Relaxed structures: KYIn2Cl6

In KYIn2Cl6, a fraction x of the Cl atoms was replaced by I. Every composition used one cell of 10 atoms with 6 of these sites, and the atoms and the lattice relaxed.

KYIn2Cl6 (R3), relaxed in BEEF-vdW (VASP):
{"group": "R3", "cell": {"a": 7.91, "c": 19.305}, "sites": [["Cl", "9b", 0.0386, 0.7553, 0.5918], ["Cl", "9b", 0.0865, 0.3554, 0.0996], ["In", "3a", 0, 0, 0.2211], ["In", "3a", 0, 0, 0.7226], ["K", "3a", 0, 0, 0.9993], ["Y", "3a", 0, 0, 0.5053]]}

KYIn2Cl6 (R3), relaxed in LDA (VASP) (doubtful: it relaxed to a cell whose proportions differ from the given one's by over 8%):
{"group": "R3", "cell": {"a": 7.642, "c": 16.988}, "sites": [["Cl", "9b", 0.0083, 0.7426, 0.6024], ["Cl", "9b", 0.0787, 0.3465, 0.0935], ["In", "3a", 0, 0, 0.2151], ["In", "3a", 0, 0, 0.7325], ["K", "3a", 0, 0, 0.9845], ["Y", "3a", 0, 0, 0.5026]]}

KYIn2Cl6 (R3), relaxed in r2SCANh (VASP):
{"group": "R3", "cell": {"a": 7.807, "c": 18.498}, "sites": [["Cl", "9b", 0.0291, 0.7536, 0.5964], ["Cl", "9b", 0.0876, 0.3489, 0.0985], ["In", "3a", 0, 0, 0.2168], ["In", "3a", 0, 0, 0.7217], ["K", "3a", 0, 0, 0.9949], ["Y", "3a", 0, 0, 0.5043]]}

KYIn2I2Cl4 (P1), relaxed in PBEsol (our DFT code):
10
Lattice="4.4351 1.7326 6.9007 -3.9176 2.1381 6.4527 0.6425 -4.4082 6.8817" pbc="T T T"
In -0.007 -0.415 4.182
K 0.647 -4.263 6.946
I -1.201 1.346 8.476
Cl 2.671 0.026 8.787
Cl -0.259 -2.51 9.285
Y 0.573 -0.276 10.297
Cl 1.54 1.679 11.775
I 2.267 -2.063 12.094
Cl -1.221 -0.265 12.197
In 0.879 -0.098 14.356

KYIn2I2Cl4 (P1), relaxed in r2SCAN (our DFT code):
10
Lattice="4.6161 1.8017 6.8788 -3.9795 2.2086 6.3729 0.7075 -4.5217 6.8193" pbc="T T T"
In -0.117 -0.264 4.246
K 0.73 -4.396 6.861
I -1.192 1.282 8.359
Cl 2.81 0.092 8.673
Cl -0.08 -2.55 9.184
Y 0.706 -0.257 10.186
Cl 1.582 1.817 11.573
I 2.502 -1.989 11.999
Cl -1.059 -0.371 12.147
In 0.905 -0.199 14.362

KYIn2I2Cl4 (P1), relaxed in BEEF-vdW (VASP):
10
Lattice="4.6607 1.8275 7.061 -3.9276 2.2279 6.4865 0.7339 -4.7698 7.0341" pbc="T T T"
In 0.033 -0.2 4.47
K 0.751 -4.696 7.108
I -1.145 1.196 8.586
Cl 2.835 -0.028 8.858
Cl 0.015 -2.676 9.41
Y 0.767 -0.372 10.448
Cl 1.588 1.755 11.809
I 2.654 -2.073 12.267
Cl -1.061 -0.55 12.368
In 0.931 -0.355 14.791

KYIn2I3Cl3 (P1), relaxed in PBEsol (our DFT code):
10
Lattice="3.8212 2.7443 5.9014 -5.0126 2.638 6.6289 -0.6977 -4.1388 5.8523" pbc="T T T"
In -0.98 0.455 4.741
Cl -2.052 2.061 7.432
I -1.597 -1.741 7.757
I 1.91 0.81 8.151
Y -0.851 0.741 9.315
Cl -0.213 2.934 10.556
I -3.42 0.828 10.921
Cl 0.005 -0.895 11.147
In -1.299 0.522 13.437
K -1.936 1.15 18.062

KYIn2I3Cl3 (P1), relaxed in r2SCAN (our DFT code):
10
Lattice="3.896 2.7614 6.0897 -4.9822 2.6429 6.7626 -0.6512 -4.3047 6.0653" pbc="T T T"
In -0.981 0.432 4.772
Cl -2.012 2.035 7.713
I -1.443 -1.851 8.022
I 1.967 0.886 8.347
Y -0.782 0.684 9.59
Cl -0.161 2.853 10.93
I -3.368 0.638 11.238
Cl 0.158 -0.922 11.45
K -1.113 5.276 12.583
In -1.209 0.347 13.762

KYIn2I3Cl3 (P1), relaxed in BEEF-vdW (VASP):
10
Lattice="4.0045 2.7493 6.5213 -4.8113 2.5296 7.0913 -0.5867 -4.473 6.5267" pbc="T T T"
In -0.802 0.424 4.913
Cl -1.92 1.859 8.358
I -1.322 -2.032 8.681
I 2.118 0.765 8.847
Y -0.605 0.553 10.237
Cl -0.034 2.798 11.488
I -3.176 0.351 11.969
Cl 0.461 -1.026 12.074
K -0.8 5.11 13.449
In -1.03 0.121 14.678

KYIn2I3Cl3 (P1), relaxed in LDA (VASP) (doubtful: it relaxed to a cell whose proportions differ from the given one's by over 8%):
10
Lattice="3.7374 2.7216 5.6651 -4.8994 2.6247 6.3584 -0.6738 -4.1128 5.6155" pbc="T T T"
In -0.931 0.47 4.591
Cl -2.051 2.075 7.106
I -1.535 -1.705 7.338
I 1.903 0.817 7.766
Y -0.829 0.727 8.925
Cl -0.19 2.856 10.231
I -3.367 0.814 10.511
Cl 0.004 -0.926 10.722
In -1.249 0.538 12.96
K -1.894 1.146 17.263

KYIn2I3Cl3 (P1), relaxed in r2SCAN+rVV10 (our DFT code):
10
Lattice="3.8439 2.7715 5.8338 -4.9349 2.6344 6.4999 -0.6658 -4.3123 5.8201" pbc="T T T"
In -0.938 0.446 4.724
Cl -2.033 2.071 7.365
I -1.444 -1.807 7.555
I 1.945 0.858 7.942
Y -0.79 0.668 9.182
Cl -0.151 2.759 10.618
I -3.372 0.652 10.802
Cl 0.089 -0.994 11.005
In -1.202 0.398 13.286
K -1.806 0.988 17.776

KYIn2I3Cl3 (P1), relaxed in r2SCANh (VASP):
10
Lattice="3.8898 2.7716 6.0325 -4.9772 2.6428 6.7056 -0.6594 -4.3117 6.0099" pbc="T T T"
In -0.969 0.433 4.778
Cl -2.015 2.049 7.637
I -1.447 -1.832 7.91
I 1.954 0.889 8.253
Y -0.787 0.683 9.498
Cl -0.168 2.829 10.867
I -3.376 0.631 11.132
Cl 0.143 -0.936 11.341
K -1.116 5.288 12.459
In -1.208 0.367 13.652

KYIn2I5Cl (P1), relaxed in PBEsol (our DFT code):
10
Lattice="4.1551 2.4248 7.1429 -4.1876 2.5859 7.1048 0.1262 -4.6445 6.9977" pbc="T T T"
In 0.1 -0.08 4.274
I -1.556 2.052 9.189
I 2.464 0.451 9.285
I -0.974 -2.232 9.352
Y -0.049 0.16 10.943
Cl -2.047 0.199 12.587
I 1.134 2.333 12.691
I 1.194 -1.84 12.827
K -3.951 -1.779 13.929
In 0.046 0.335 15.106

KYIn2I5Cl (P1), relaxed in r2SCAN (our DFT code):
10
Lattice="4.2878 2.4953 7.2449 -4.2258 2.6647 7.1496 0.1793 -4.7365 7.0544" pbc="T T T"
In 0.082 -0.073 4.383
I -1.567 2.071 9.273
I -0.847 -2.249 9.417
I 2.575 0.544 9.375
Y 0.023 0.192 11.029
Cl -1.972 0.127 12.698
I 1.113 2.452 12.788
I 1.398 -1.773 12.911
K -3.929 -1.803 14.066
In 0.169 0.355 15.269

KYIn2I5Cl (P1), relaxed in BEEF-vdW (VASP):
10
Lattice="4.3719 2.5867 7.4663 -4.1838 2.7078 7.3145 0.1965 -4.8756 7.2505" pbc="T T T"
In 0.135 -0.086 4.571
I -1.439 2.133 9.53
I -0.748 -2.238 9.613
I 2.674 0.552 9.691
Y 0.075 0.18 11.333
Cl -2.019 0.04 12.89
I 1.108 2.487 13.111
I 1.506 -1.787 13.202
K -3.859 -1.935 14.465
In 0.319 0.381 15.796

KYIn2I6 (R3), relaxed in BEEF-vdW (VASP):
{"group": "R3", "cell": {"a": 8.755, "c": 22.394}, "sites": [["I", "9b", 0.0199, 0.7312, 0.5948], ["I", "9b", 0.0656, 0.3554, 0.1028], ["In", "3a", 0, 0, 0.2033], ["In", "3a", 0, 0, 0.7113], ["K", "3a", 0, 0, 0.0044], ["Y", "3a", 0, 0, 0.5107]]}

KYIn2I6 (R3), relaxed in r2SCANh (VASP):
{"group": "R3", "cell": {"a": 8.612, "c": 21.787}, "sites": [["I", "9b", 0.0104, 0.7264, 0.5975], ["I", "9b", 0.0649, 0.3517, 0.102], ["In", "3a", 0, 0, 0.2006], ["In", "3a", 0, 0, 0.7106], ["K", "3a", 0, 0, 0.0021], ["Y", "3a", 0, 0, 0.5107]]}
